Relaxed structures: SrAl2

In SrAl2, every Al atom was replaced by Si, Zn or In. Each began in the structure of SrAl2, and the atoms and the lattice relaxed within its symmetry.

SrAl2 (P4/nmm), relaxed in r2SCAN (our DFT code):
{"group": "P4/nmm", "origin": 2, "cell": {"a": 4.486, "c": 7.841}, "sites": [["Al", "2a", 0.25, 0.75, 0], ["Al", "2c", 0.25, 0.25, 0.2026], ["Sr", "2c", 0.25, 0.25, 0.6767]]}

SrAl2 (P4/nmm), relaxed in PBEsol (our DFT code):
{"group": "P4/nmm", "origin": 2, "cell": {"a": 4.447, "c": 7.748}, "sites": [["Al", "2a", 0.25, 0.75, 0], ["Al", "2c", 0.25, 0.25, 0.2066], ["Sr", "2c", 0.25, 0.25, 0.6753]]}

SrAl2 (P4/nmm), relaxed in r2SCAN+D3(BJ) (VASP):
{"group": "P4/nmm", "origin": 2, "cell": {"a": 4.45, "c": 7.796}, "sites": [["Al", "2a", 0.25, 0.75, 0], ["Al", "2c", 0.25, 0.25, 0.204], ["Sr", "2c", 0.25, 0.25, 0.6744]]}

SrAl2 (P4/nmm), relaxed in LDA (SIESTA):
{"group": "P4/nmm", "origin": 2, "cell": {"a": 4.392, "c": 7.642}, "sites": [["Al", "2a", 0.25, 0.75, 0], ["Al", "2c", 0.25, 0.25, 0.2094], ["Sr", "2c", 0.25, 0.25, 0.6735]]}

SrSi2 (P4/nmm), relaxed in r2SCAN (our DFT code):
{"group": "P4/nmm", "origin": 2, "cell": {"a": 4.564, "c": 6.85}, "sites": [["Si", "2a", 0.25, 0.75, 0], ["Si", "2c", 0.25, 0.25, 0.1628], ["Sr", "2c", 0.25, 0.25, 0.68]]}

SrSi2 (P4/nmm), relaxed in PBEsol (our DFT code):
{"group": "P4/nmm", "origin": 2, "cell": {"a": 4.51, "c": 6.779}, "sites": [["Si", "2a", 0.25, 0.75, 0], ["Si", "2c", 0.25, 0.25, 0.1671], ["Sr", "2c", 0.25, 0.25, 0.678]]}

SrSi2 (P4/nmm), relaxed in r2SCAN+D3(BJ) (VASP):
{"group": "P4/nmm", "origin": 2, "cell": {"a": 4.531, "c": 6.793}, "sites": [["Si", "2a", 0.25, 0.75, 0], ["Si", "2c", 0.25, 0.25, 0.165], ["Sr", "2c", 0.25, 0.25, 0.6775]]}

SrSi2 (P4/nmm), relaxed in LDA (SIESTA):
{"group": "P4/nmm", "origin": 2, "cell": {"a": 4.489, "c": 6.645}, "sites": [["Si", "2a", 0.25, 0.75, 0], ["Si", "2c", 0.25, 0.25, 0.1712], ["Sr", "2c", 0.25, 0.25, 0.6749]]}

SrZn2 (P4/nmm), relaxed in r2SCAN (our DFT code):
{"group": "P4/nmm", "origin": 2, "cell": {"a": 4.474, "c": 7.393}, "sites": [["Sr", "2c", 0.25, 0.25, 0.6762], ["Zn", "2a", 0.25, 0.75, 0], ["Zn", "2c", 0.25, 0.25, 0.1827]]}

SrZn2 (P4/nmm), relaxed in PBEsol (our DFT code):
{"group": "P4/nmm", "origin": 2, "cell": {"a": 4.416, "c": 7.328}, "sites": [["Sr", "2c", 0.25, 0.25, 0.6741], ["Zn", "2a", 0.25, 0.75, 0], ["Zn", "2c", 0.25, 0.25, 0.186]]}

SrZn2 (P4/nmm), relaxed in r2SCAN+D3(BJ) (VASP):
{"group": "P4/nmm", "origin": 2, "cell": {"a": 4.434, "c": 7.335}, "sites": [["Sr", "2c", 0.25, 0.25, 0.6736], ["Zn", "2a", 0.25, 0.75, 0], ["Zn", "2c", 0.25, 0.25, 0.1858]]}

SrZn2 (P4/nmm), relaxed in LDA (SIESTA):
{"group": "P4/nmm", "origin": 2, "cell": {"a": 4.242, "c": 7.19}, "sites": [["Sr", "2c", 0.25, 0.25, 0.6692], ["Zn", "2a", 0.25, 0.75, 0], ["Zn", "2c", 0.25, 0.25, 0.1851]]}

SrIn2 (P4/nmm), relaxed in r2SCAN (our DFT code):
{"group": "P4/nmm", "origin": 2, "cell": {"a": 4.857, "c": 7.975}, "sites": [["In", "2a", 0.25, 0.75, 0], ["In", "2c", 0.25, 0.25, 0.2363], ["Sr", "2c", 0.25, 0.25, 0.6805]]}

SrIn2 (P4/nmm), relaxed in PBEsol (our DFT code):
{"group": "P4/nmm", "origin": 2, "cell": {"a": 4.793, "c": 7.908}, "sites": [["In", "2a", 0.25, 0.75, 0], ["In", "2c", 0.25, 0.25, 0.2388], ["Sr", "2c", 0.25, 0.25, 0.6793]]}

SrIn2 (P4/nmm), relaxed in r2SCAN+D3(BJ) (VASP):
{"group": "P4/nmm", "origin": 2, "cell": {"a": 4.823, "c": 7.93}, "sites": [["In", "2a", 0.25, 0.75, 0], ["In", "2c", 0.25, 0.25, 0.2373], ["Sr", "2c", 0.25, 0.25, 0.6791]]}

SrIn2 (P4/nmm), relaxed in LDA (SIESTA):
{"group": "P4/nmm", "origin": 2, "cell": {"a": 4.739, "c": 7.787}, "sites": [["In", "2a", 0.25, 0.75, 0], ["In", "2c", 0.25, 0.25, 0.2414], ["Sr", "2c", 0.25, 0.25, 0.679]]}

SrZn2 (P4/nmm), held on the lattice of SrAl2, relaxed in r2SCAN (our DFT code):
{"group": "P4/nmm", "origin": 2, "cell": {"a": 4.487, "c": 7.838}, "sites": [["Sr", "2c", 0.25, 0.25, 0.6857], ["Zn", "2a", 0.25, 0.75, 0], ["Zn", "2c", 0.25, 0.25, 0.1738]]}

SrZn2 (P4/nmm), held on the lattice of SrAl2, relaxed in PBEsol (our DFT code):
{"group": "P4/nmm", "origin": 2, "cell": {"a": 4.448, "c": 7.747}, "sites": [["Sr", "2c", 0.25, 0.25, 0.6834], ["Zn", "2a", 0.25, 0.75, 0], ["Zn", "2c", 0.25, 0.25, 0.1768]]}

SrZn2 (P4/nmm), held on the lattice of SrAl2, relaxed in r2SCAN+D3(BJ) (VASP):
{"group": "P4/nmm", "origin": 2, "cell": {"a": 4.45, "c": 7.796}, "sites": [["Sr", "2c", 0.25, 0.25, 0.6825], ["Zn", "2a", 0.25, 0.75, 0], ["Zn", "2c", 0.25, 0.25, 0.1792]]}

SrZn2 (P4/nmm), held on the lattice of SrAl2, relaxed in LDA (SIESTA):
{"group": "P4/nmm", "origin": 2, "cell": {"a": 4.392, "c": 7.643}, "sites": [["Sr", "2c", 0.25, 0.25, 0.6854], ["Zn", "2a", 0.25, 0.75, 0], ["Zn", "2c", 0.25, 0.25, 0.1682]]}
